Relaxed structures: SiP

In a sheet of SiP, one P atom in 18 (site 3 of 3) was replaced by As or Se. All runs used one cell of 36 atoms, in which the atoms and the in-plane lattice relaxed.

A sheet of SiP, relaxed in PBE (VASP):
36
Lattice="1.7975 -10.4529 0 9.2257 6.9675 0 0 0 17.7081" pbc="T T F"
P 3.509 -6.571 6.492
P 2.91 -3.087 6.492
P 2.31 0.397 6.492
P 6.349 -4.289 7.202
P 9.888 -1.887 7.153
P 5.75 -0.805 7.202
P 9.289 1.597 7.153
P 5.151 2.679 7.202
P 8.689 5.082 7.153
Si 2.864 -8.476 7.567
Si 2.265 -4.992 7.567
Si 1.666 -1.507 7.567
Si 5.349 -6.255 7.79
Si 4.75 -2.771 7.79
Si 4.151 0.714 7.79
Si 9.817 -3.693 8.56
Si 9.218 -0.209 8.56
Si 8.619 3.276 8.56
Si 7.564 -4.08 9.149
Si 6.964 -0.596 9.149
Si 6.365 2.888 9.149
Si 2.805 -8.486 9.919
Si 2.206 -5.002 9.919
Si 1.607 -1.517 9.919
Si 5.29 -6.265 10.142
Si 4.691 -2.781 10.142
Si 4.092 0.704 10.142
P 1.207 -6.967 10.508
P 0.607 -3.483 10.508
P 0.008 0.001 10.508
P 7.493 -5.886 10.556
P 6.894 -2.402 10.556
P 6.294 1.082 10.556
P 4.646 -8.169 11.218
P 4.047 -4.685 11.218
P 3.448 -1.201 11.218

As substituting for P (site 3 of 3) in a sheet of SiP, 1 in 18, relaxed in PBE (VASP):
36
Lattice="1.8019 -10.4788 0 9.2437 6.9839 0 0 0 17.7081" pbc="T T F"
P 3.518 -6.592 6.505
P 2.911 -3.096 6.489
P 2.315 0.402 6.505
P 9.922 -1.89 7.144
P 9.309 1.604 7.144
P 8.71 5.09 7.144
P 6.354 -4.305 7.192
P 5.753 -0.806 7.192
P 5.156 2.685 7.208
Si 2.874 -8.496 7.582
Si 2.268 -5.004 7.565
Si 1.668 -1.512 7.565
Si 5.361 -6.272 7.798
Si 4.759 -2.778 7.778
Si 4.159 0.716 7.798
Si 9.835 -3.704 8.542
Si 9.234 -0.21 8.542
Si 8.635 3.283 8.554
Si 7.583 -4.086 9.129
Si 6.984 -0.602 9.129
Si 6.38 2.895 9.15
Si 2.777 -8.513 9.936
Si 2.209 -5.015 9.915
Si 1.608 -1.521 9.915
Si 4.701 -2.788 10.127
Si 5.316 -6.249 10.151
Si 4.125 0.68 10.151
P 7.523 -5.884 10.545
P 0.611 -3.491 10.501
P 6.907 -2.409 10.537
P 10.431 0.007 10.498
P 6.327 1.073 10.545
P 9.234 6.971 10.498
P 4.055 -4.68 11.207
P 3.46 -1.22 11.207
As 4.656 -8.19 11.381

Se substituting for P (site 3 of 3) in a sheet of SiP, 1 in 18, relaxed in PBE (VASP):
36
Lattice="1.8225 -10.5987 0 9.1463 7.0288 0 0 0 17.7081" pbc="T T F"
P 3.494 -6.657 6.472
P 2.894 -3.14 6.496
P 2.285 0.376 6.472
P 6.332 -4.356 7.212
P 9.82 -1.949 7.192
P 5.728 -0.845 7.212
P 9.206 1.592 7.183
P 5.092 2.694 7.231
P 8.601 5.108 7.183
Si 2.891 -8.596 7.513
Si 2.261 -5.058 7.566
Si 1.656 -1.543 7.566
Si 5.334 -6.347 7.761
Si 4.734 -2.823 7.794
Si 4.122 0.698 7.761
Si 9.786 -3.777 8.573
Si 9.177 -0.237 8.573
Si 8.563 3.291 8.573
Si 7.536 -4.147 9.168
Si 6.933 -0.64 9.168
Si 6.314 2.904 9.173
Si 2.701 -8.629 9.842
Si 2.205 -5.068 9.916
Si 1.6 -1.552 9.916
Si 5.288 -6.22 10.103
Si 4.672 -2.834 10.148
Si 4.121 0.563 10.103
P 1.239 -7.048 10.523
P 0.634 -3.528 10.513
P 0.028 -0.008 10.523
P 7.483 -5.979 10.56
P 6.873 -2.455 10.564
P 6.271 1.069 10.56
Se 4.658 -8.292 11.196
P 4.032 -4.739 11.231
P 3.432 -1.252 11.231
